Relaxed structures: HfSnSe4

Sheets with different numbers of (100) layers were taken from layered HfSnSe4, stacked as in the bulk. Indices refer to the conventional cell of the ordered crystal (P2/m). On the hexagonal axes of the simpler crystal in which Sn and Hf aren't told apart, (100) is of the type {0001}. Each sheet stands free in vacuum, and its atoms and in-plane lattice relaxed.

A sheet of HfSnSe4 (P2/m), 1 layer, relaxed in PBE+D3(BJ) (VASP):
6
Lattice="3.7137 0 0 0 6.6936 0 0 0 16.1735" pbc="T T F"
Se 0 2.176 6.488
Se 1.857 5.631 6.484
Hf 0 0 8.087
Sn 1.857 3.347 8.087
Se 1.857 1.062 9.689
Se 0 4.518 9.686
